Relaxed structures: Bi12As4SbS23

A second Sb atom was put on S sites at different distances from the first, in Sb-doped Bi3AsS6. All runs used one cell of 40 atoms, in which the atoms and the lattice relaxed.

Bi12As4SbS23 (Cm), spin-polarized, relaxed in PBEsol:
{"group": "Cm", "cell": {"a": 19.3, "b": 10.684, "c": 13.642, "beta": 133.96}, "sites": [["As", "2a", 0.1989, 0, 0.5314], ["As", "2a", 0.2072, 0.5, 0.0436], ["As", "2a", 0.4484, 0, 0.1177], ["As", "2a", 0.4598, 0.5, 0.635], ["Bi", "2a", 0.0135, 0.5, 0.6221], ["Bi", "2a", 0.0158, 0, 0.1191], ["Bi", "2a", 0.2592, 0.5, 0.6505], ["Bi", "2a", 0.2686, 0, 0.1893], ["Bi", "4b", 0.2394, 0.1989, 0.841], ["Bi", "4b", 0.2424, 0.3176, 0.353], ["Bi", "4b", 0.4835, 0.3129, 0.3678], ["Bi", "4b", 0.4887, 0.1899, 0.8767], ["S", "2a", 0.0908, 0, 0.5618], ["S", "2a", 0.0922, 0.5, 0.0639], ["S", "2a", 0.1488, 0.5, 0.378], ["S", "2a", 0.3332, 0.5, 0.3384], ["S", "2a", 0.3482, 0, 0.8736], ["S", "2a", 0.3999, 0.5, 0.1675], ["S", "2a", 0.4043, 0, 0.6785], ["S", "4b", 0.131, 0.1583, 0.3757], ["S", "4b", 0.1315, 0.3324, 0.6036], ["S", "4b", 0.1351, 0.1703, 0.1162], ["S", "4b", 0.1358, 0.3382, 0.881], ["S", "4b", 0.3744, 0.1579, 0.1297], ["S", "4b", 0.3841, 0.3395, 0.639], ["S", "4b", 0.3849, 0.3408, 0.905], ["S", "4b", 0.3869, 0.1667, 0.4172], ["Sb", "2a", 0.1381, 0, 0.8802]]}

Bi6As2SbS11 (P1), close pair, relaxed in PBEsol:
40
Lattice="-10.7646 -0.6632 0.134 4.8783 -6.4268 6.9275 5.731 7.2477 7.091" pbc="T T T"
S -1.717 -0.131 1.529
S -9.072 -0.97 1.75
S -5.676 -0.944 2.274
Bi 0.294 1.626 3.154
Bi -2.996 -1.044 3.677
Bi -7.776 -1.935 3.813
As -6.037 2.089 4.578
S 0.977 -2.91 4.749
S -0.12 3.805 4.842
S 2.325 1.02 4.853
S -4.113 3.333 4.945
Sb -2.036 -3.51 5.045
S -1.433 0.481 5.226
Sb -4.898 -3.216 5.258
S -5.315 0.347 5.93
S 3.481 4.082 5.898
Bi -5.101 5.238 6.735
Bi 1.855 -4.886 6.782
Bi -0.592 -1.544 7.08
Bi -3.177 1.526 7.088
Bi -2.161 -5.703 7.466
Bi 3.287 1.757 7.604
As 5.675 -1.869 7.709
S 3.731 -3.041 8.115
As 0.166 4.388 8.068
S -0.161 -3.979 8.4
S -2.749 -0.761 8.375
S 1.197 0.039 8.455
S 5.461 3.417 8.529
S -3.662 -3.836 9.103
S -1.442 3.097 9.075
S 2.01 3.617 9.23
S 4.5 0.32 9.628
Bi 2.716 -1.503 10.268
As 5.677 2.555 10.626
Bi 0.305 1.512 10.744
Bi 6.648 -0.955 11.07
S -1.71 0.291 11.956
S 1.969 0.129 12.426
S 5.778 0.58 13.075

Bi6As2SbS11 (Cm), middle pair, relaxed in PBEsol:
{"group": "Cm", "cell": {"a": 19.205, "b": 10.921, "c": 13.687, "beta": 133.77}, "sites": [["As", "2a", 0.1813, 0.5, 0.7256], ["As", "2a", 0.185, 0.5, 0.2261], ["As", "2a", 0.328, 0, 0.6292], ["As", "2a", 0.3384, 0, 0.1256], ["Bi", "2a", 0.1076, 0, 0.5963], ["Bi", "2a", 0.1086, 0, 0.0918], ["Bi", "2a", 0.4133, 0.5, 0.1435], ["Bi", "2a", 0.4182, 0.5, 0.6623], ["Bi", "4b", 0.0957, 0.3105, 0.8505], ["Bi", "4b", 0.1129, 0.2939, 0.3742], ["Bi", "4b", 0.3817, 0.187, 0.9043], ["Bi", "4b", 0.3845, 0.1825, 0.3884], ["S", "2a", 0.0051, 0.5, 0.6758], ["S", "2a", 0.2185, 0.5, 0.1029], ["S", "2a", 0.2626, 0, 0.8707], ["S", "2a", 0.2674, 0, 0.3586], ["S", "2a", 0.457, 0, 0.8656], ["S", "2a", 0.4738, 0, 0.3744], ["S", "4b", 0.0231, 0.1541, 0.136], ["S", "4b", 0.0266, 0.1792, 0.6384], ["S", "4b", 0.2436, 0.1569, 0.6222], ["S", "4b", 0.2551, 0.1604, 0.1072], ["S", "4b", 0.2586, 0.3417, 0.3705], ["S", "4b", 0.2587, 0.3484, 0.8848], ["S", "4b", 0.4763, 0.3324, 0.8468], ["S", "4b", 0.4807, 0.3392, 0.3506], ["Sb", "2a", 0.0102, 0.5, 0.1555], ["Sb", "2a", 0.23, 0.5, 0.5861]]}

Bi6As2SbS11 (P1), far pair, relaxed in PBEsol:
40
Lattice="-10.7937 -0.6152 -0.4488 5.2972 -6.6809 7.469 6.0855 6.9974 7.1779" pbc="T T T"
S -9.138 -0.949 1.272
S -1.917 -0.44 1.52
S -5.283 -1.031 2.078
Bi 0.242 1.64 3.133
Bi -7.441 -1.904 3.547
As -5.113 1.73 3.477
Bi -3.257 -1.87 3.945
S -3.532 3.055 4.432
S -0.033 3.98 4.687
Sb -5.437 -3.591 4.995
S 3.832 3.273 4.977
S -0.691 -0.132 5.128
Sb 2.253 1.315 5.332
S -1.785 -3.718 5.497
S 1.641 -3.112 5.558
S -4.294 -0.207 5.888
Bi -2.418 1.458 6.576
Bi -4.762 5.03 6.609
Bi -0.147 -1.801 7.241
Bi -2.353 -5.933 7.273
Bi 2.339 -5.381 7.3
As 5.389 -2.115 7.915
Bi 4.508 1.614 7.872
As 1.183 4.043 7.967
S -3.636 -3.865 8.536
S 1.755 -0.429 8.481
S -0.735 3.026 8.507
S 6.288 3.332 8.605
S 3.725 -3.38 8.731
S 0.054 -4.244 8.774
S -1.959 -0.18 8.77
S 2.543 2.887 9.426
S 5.153 0.309 10.073
Bi 0.135 0.929 10.128
Bi 3.255 -1.526 10.75
Bi 7.365 -1.173 11.186
As 6.161 2.465 11.624
S 9.591 0.055 12.509
S 2.103 0.252 12.553
S 6.277 0.572 13.039

Bi3AsS6 (Cm), relaxed in PBEsol:
{"group": "Cm", "cell": {"a": 19.145, "b": 10.832, "c": 13.533, "beta": 134.93}, "sites": [["As", "2a", 0.2051, 0, 0.5377], ["As", "2a", 0.2102, 0.5, 0.0452], ["As", "2a", 0.4523, 0, 0.1208], ["As", "2a", 0.4772, 0.5, 0.6518], ["Bi", "2a", 0.0125, 0.5, 0.6195], ["Bi", "2a", 0.0137, 0, 0.1203], ["Bi", "2a", 0.2594, 0, 0.1636], ["Bi", "2a", 0.2626, 0.5, 0.655], ["Bi", "4b", 0.2352, 0.1966, 0.8395], ["Bi", "4b", 0.2433, 0.3177, 0.3528], ["Bi", "4b", 0.4832, 0.3131, 0.3713], ["Bi", "4b", 0.4869, 0.1865, 0.8775], ["S", "2a", 0.0933, 0, 0.5673], ["S", "2a", 0.094, 0.5, 0.0709], ["S", "2a", 0.1375, 0, 0.8721], ["S", "2a", 0.1503, 0.5, 0.3803], ["S", "2a", 0.341, 0.5, 0.3526], ["S", "2a", 0.3436, 0, 0.8689], ["S", "2a", 0.3951, 0.5, 0.1623], ["S", "2a", 0.398, 0, 0.667], ["S", "4b", 0.1306, 0.3347, 0.6007], ["S", "4b", 0.1307, 0.1686, 0.1096], ["S", "4b", 0.1324, 0.1567, 0.3773], ["S", "4b", 0.1347, 0.3425, 0.8809], ["S", "4b", 0.377, 0.1555, 0.1326], ["S", "4b", 0.3803, 0.3337, 0.9071], ["S", "4b", 0.381, 0.1624, 0.4064], ["S", "4b", 0.3932, 0.3446, 0.6479]]}
